Relaxed structures: Sr2NH

One point defect at a time was put into Sr2NH: Sr vacancy; Cu interstitial. The perfect cell has 28 atoms. Its lattice was held, and the atoms relaxed.

A neutral Sr vacancy in Sr2NH (R-3m), 28-atom cell, spin-polarized, relaxed in HSE06:
{"group": "R3", "cell": {"a": 10.052, "c": 18.983}, "sites": [["H", "3a", 0, 0, 0.5009], ["H", "9b", 0.0435, 0.2362, 0.1661], ["H", "9b", 0.116, 0.7152, 0.5055], ["N", "3a", 0, 0, 0.0007], ["N", "9b", 0.0527, 0.259, 0.6577], ["N", "9b", 0.1414, 0.7118, 0.0017], ["Sr", "3a", 0, 0, 0.2639], ["Sr", "9b", 0.0503, 0.2409, 0.4062], ["Sr", "9b", 0.0563, 0.2367, 0.9261], ["Sr", "9b", 0.1407, 0.7141, 0.739], ["Sr", "9b", 0.1447, 0.7148, 0.2628]]}

A neutral Sr vacancy in Sr2NH (R-3m), 28-atom cell, spin-polarized, relaxed in PBEsol:
{"group": "R3", "cell": {"a": 9.964, "c": 18.731}, "sites": [["H", "3a", 0, 0, 0.4984], ["H", "9b", 0.049, 0.7826, 0.1619], ["H", "9b", 0.1421, 0.4315, 0.5004], ["N", "3a", 0, 0, 0.999], ["N", "9b", 0.0442, 0.8078, 0.6651], ["N", "9b", 0.1249, 0.4036, 0.0086], ["Sr", "3a", 0, 0, 0.7375], ["Sr", "9b", 0.0481, 0.8071, 0.9266], ["Sr", "9b", 0.0483, 0.8133, 0.4034], ["Sr", "9b", 0.1407, 0.4254, 0.2595], ["Sr", "9b", 0.1534, 0.4289, 0.7426]]}

A neutral Sr vacancy in Sr2NH (R-3m), 28-atom cell, spin-polarized, relaxed in r2SCAN:
{"group": "R3", "cell": {"a": 10.069, "c": 18.934}, "sites": [["H", "3a", 0, 0, 0.4988], ["H", "9b", 0.0487, 0.7834, 0.1615], ["H", "9b", 0.1414, 0.4305, 0.5004], ["N", "3a", 0, 0, 0.9993], ["N", "9b", 0.0449, 0.8078, 0.6651], ["N", "9b", 0.1265, 0.4067, 0.0087], ["Sr", "3a", 0, 0, 0.7366], ["Sr", "9b", 0.0475, 0.8074, 0.9271], ["Sr", "9b", 0.0482, 0.8118, 0.4039], ["Sr", "9b", 0.1422, 0.4257, 0.26], ["Sr", "9b", 0.1531, 0.4299, 0.7414]]}

A neutral Sr vacancy in Sr2NH (R-3m), 28-atom cell, spin-polarized, relaxed in r2SCAN+rVV10:
{"group": "R3", "cell": {"a": 10.033, "c": 18.781}, "sites": [["H", "3a", 0, 0, 0.4989], ["H", "9b", 0.0494, 0.7852, 0.1616], ["H", "9b", 0.142, 0.4304, 0.5002], ["N", "3a", 0, 0, 0.9991], ["N", "9b", 0.0452, 0.808, 0.6651], ["N", "9b", 0.1268, 0.4069, 0.0087], ["Sr", "3a", 0, 0, 0.7371], ["Sr", "9b", 0.0475, 0.8073, 0.9266], ["Sr", "9b", 0.0484, 0.812, 0.4043], ["Sr", "9b", 0.1421, 0.4255, 0.2594], ["Sr", "9b", 0.1532, 0.4304, 0.742]]}

A neutral Cu interstitial in Sr2NH (R-3m), 28-atom cell, spin-polarized, relaxed in HSE06:
29
Lattice="1.8997 -5.484 6.3275 3.7994 4.3872 6.3275 -5.6992 1.0968 6.3275" pbc="T T T"
Sr 0.087 0.104 5.01
N 0.017 -2.101 6.321
N 1.941 1.136 6.255
N 1.885 -5.397 6.381
N -1.944 1.155 6.352
Sr 3.868 2.181 7.635
Sr 0.025 -4.205 7.67
Sr -1.907 -1.037 7.655
Sr 1.934 -0.973 7.721
Sr -0.086 2.206 7.653
Sr -3.834 2.28 7.741
H 1.902 1.812 9.101
H -1.955 -3.164 9.512
H 1.93 -3.138 9.505
H -0.101 -0.089 9.503
H 3.922 -0.061 9.515
H -3.795 0.037 9.49
H -1.903 3.335 9.5
Cu 1.89 3.326 9.506
Sr -0.036 -2.164 11.301
Sr -3.795 -2.088 11.301
Sr 3.8 -2.128 11.345
Sr -1.857 1.121 11.269
Sr 1.891 1.04 11.391
Sr -0.086 4.524 11.364
N 0.014 2.214 12.634
N 1.895 -1.09 12.712
N -1.9 -1.043 12.684
Sr -0.001 0.012 14.057

A neutral Cu interstitial in Sr2NH (R-3m), 28-atom cell, spin-polarized, relaxed in PBEsol:
29
Lattice="1.8831 -5.436 6.2435 3.7662 4.3488 6.2435 -5.6493 1.0872 6.2435" pbc="T T T"
Sr 0.061 0.1 4.92
N 1.914 1.13 6.169
N 1.875 -5.341 6.275
N 0.024 -2.08 6.272
N -1.931 1.144 6.268
Sr 0.029 -4.182 7.611
Sr -1.894 -1.026 7.587
Sr -0.103 2.199 7.578
Sr 3.85 2.185 7.553
Sr 1.916 -0.937 7.659
Sr -3.803 2.266 7.656
H 1.884 1.688 8.896
H -1.928 -3.133 9.388
H 1.915 -3.103 9.388
H -0.102 -0.074 9.383
H -3.75 0.045 9.364
H 3.889 -0.038 9.399
Cu 1.876 3.219 9.353
H -1.91 3.307 9.376
Sr -3.764 -2.057 11.142
Sr -0.036 -2.133 11.133
Sr -1.837 1.117 11.104
Sr 3.765 -2.102 11.17
Sr 1.884 1.04 11.225
Sr -0.067 4.481 11.171
N 1.878 -1.076 12.537
N -1.88 -1.024 12.524
N 0.01 2.191 12.476
Sr 0.002 0.021 13.895

A neutral Cu interstitial in Sr2NH (R-3m), 28-atom cell, spin-polarized, relaxed in r2SCAN:
29
Lattice="1.9029 -5.4931 6.3112 3.8057 4.3945 6.3112 -5.7086 1.0986 6.3112" pbc="T T T"
Sr 0.07 0.1 4.984
N 1.937 1.14 6.237
N 0.02 -2.104 6.324
N -1.947 1.158 6.341
N 1.893 -5.404 6.35
Sr -0.092 2.218 7.648
Sr 3.881 2.199 7.624
Sr 0.026 -4.224 7.672
Sr -1.912 -1.038 7.656
Sr 1.935 -0.964 7.72
Sr -3.841 2.285 7.729
H 1.906 1.78 9.042
H -1.954 -3.165 9.489
H 1.935 -3.137 9.484
H -0.107 -0.086 9.484
H 3.933 -0.056 9.496
H -3.791 0.039 9.466
H -1.923 3.341 9.477
Cu 1.897 3.289 9.465
Sr -1.86 1.125 11.231
Sr -0.035 -2.161 11.263
Sr -3.802 -2.088 11.267
Sr 3.806 -2.129 11.299
Sr -0.071 4.527 11.31
Sr 1.899 1.05 11.355
N 0.011 2.217 12.608
N 1.897 -1.088 12.672
N -1.903 -1.039 12.656
Sr -0.001 0.018 14.032

A neutral Cu interstitial in Sr2NH (R-3m), 28-atom cell, spin-polarized, relaxed in r2SCAN+rVV10:
29
Lattice="1.8961 -5.4734 6.2605 3.7921 4.3788 6.2605 -5.6882 1.0947 6.2605" pbc="T T T"
Sr 0.07 0.101 4.933
N 1.932 1.137 6.183
N 1.885 -5.383 6.301
N 0.021 -2.094 6.273
N -1.944 1.153 6.288
Sr 0.025 -4.207 7.622
Sr -1.906 -1.035 7.601
Sr -0.095 2.206 7.596
Sr 3.872 2.191 7.571
Sr 1.928 -0.955 7.669
Sr -3.829 2.277 7.678
H 1.9 1.763 8.962
H -1.947 -3.154 9.41
H 1.924 -3.126 9.41
H -0.1 -0.081 9.406
H -3.775 0.039 9.387
H 3.915 -0.046 9.422
H -1.918 3.331 9.403
Cu 1.89 3.272 9.389
Sr -1.852 1.121 11.13
Sr -0.035 -2.155 11.164
Sr -3.789 -2.078 11.168
Sr 3.792 -2.121 11.202
Sr -0.074 4.51 11.208
Sr 1.896 1.041 11.258
N 0.013 2.208 12.503
N 1.89 -1.088 12.577
N -1.896 -1.035 12.556
Sr 0 0.017 13.93
